Relaxed structures: HfSeTe

A uniaxial stress strained HfSeTe along [11-20]. Positive strain is tensile. The atoms and the rest of the lattice relaxed, so that the only stress is the imposed one.

HfSeTe (P3m1), relaxed in PBE+D3(BJ) (VASP):
{"group": "P3m1", "cell": {"a": 3.784, "c": 19.139}, "sites": [["Hf", "1a", 0, 0, 0.3321], ["Hf", "1a", 0, 0, 0.6627], ["Hf", "1a", 0, 0, 0.9989], ["Se", "1b", "1/3", "2/3", 0.0804], ["Se", "1c", "2/3", "1/3", 0.5836], ["Se", "1c", "2/3", "1/3", 0.9176], ["Te", "1b", "1/3", "2/3", 0.4283], ["Te", "1b", "1/3", "2/3", 0.7605], ["Te", "1c", "2/3", "1/3", 0.236]]}

HfSeTe (P3m1), +1% uniaxial strain along [11-20], relaxed in PBE+D3(BJ) (VASP):
{"group": "Cm", "cell": {"a": 6.541, "b": 3.822, "c": 19.109, "beta": 90.22}, "sites": [["Hf", "2a", 0, 0, 0.668], ["Hf", "2a", 0, 0, 0.0012], ["Hf", "2a", 0.0002, 0, 0.3372], ["Se", "2a", 0.1665, 0.5, 0.4161], ["Se", "2a", 0.1667, 0.5, 0.0822], ["Se", "2a", 0.3334, 0, 0.9199], ["Te", "2a", 0.1666, 0.5, 0.7639], ["Te", "2a", 0.3334, 0, 0.2396], ["Te", "2a", 0.3334, 0, 0.5719]]}

HfSeTe (P3m1), +2% uniaxial strain along [11-20], relaxed in PBE+D3(BJ) (VASP):
{"group": "Cm", "cell": {"a": 6.528, "b": 3.859, "c": 19.077, "beta": 90.45}, "sites": [["Hf", "2a", 0, 0, 0.668], ["Hf", "2a", 0, 0, 0.0012], ["Hf", "2a", 0.0003, 0, 0.3372], ["Se", "2a", 0.1663, 0.5, 0.4158], ["Se", "2a", 0.1667, 0.5, 0.082], ["Se", "2a", 0.3333, 0, 0.9202], ["Te", "2a", 0.1665, 0.5, 0.7637], ["Te", "2a", 0.3334, 0, 0.2398], ["Te", "2a", 0.3335, 0, 0.5721]]}

HfSeTe (P3m1), +3% uniaxial strain along [11-20], relaxed in PBE+D3(BJ) (VASP):
{"group": "Cm", "cell": {"a": 6.516, "b": 3.897, "c": 19.038, "beta": 90.68}, "sites": [["Hf", "2a", 0, 0, 0.0012], ["Hf", "2a", 0.0007, 0, 0.3373], ["Hf", "2a", 0.5, 0.5, 0.668], ["Se", "2a", 0.1662, 0.5, 0.4156], ["Se", "2a", 0.1667, 0.5, 0.0819], ["Se", "2a", 0.3332, 0, 0.9204], ["Te", "2a", 0.1664, 0.5, 0.7635], ["Te", "2a", 0.3333, 0, 0.2399], ["Te", "2a", 0.3335, 0, 0.5723]]}

HfSeTe (P3m1), +3% uniaxial strain along [11-20], other dimensions held, relaxed in PBE+D3(BJ) (VASP):
{"group": "Cm", "cell": {"a": 6.554, "b": 3.897, "c": 19.139, "beta": 90.0}, "sites": [["Hf", "2a", 0.0004, 0, 0.6627], ["Hf", "2a", 0.4999, 0.5, 0.9989], ["Hf", "2a", 0.5, 0.5, 0.3321], ["Se", "2a", 0.1642, 0.5, 0.585], ["Se", "2a", 0.1645, 0.5, 0.9188], ["Se", "2a", 0.3353, 0, 0.0791], ["Te", "2a", 0.1639, 0.5, 0.2372], ["Te", "2a", 0.3359, 0, 0.7594], ["Te", "2a", 0.336, 0, 0.4271]]}
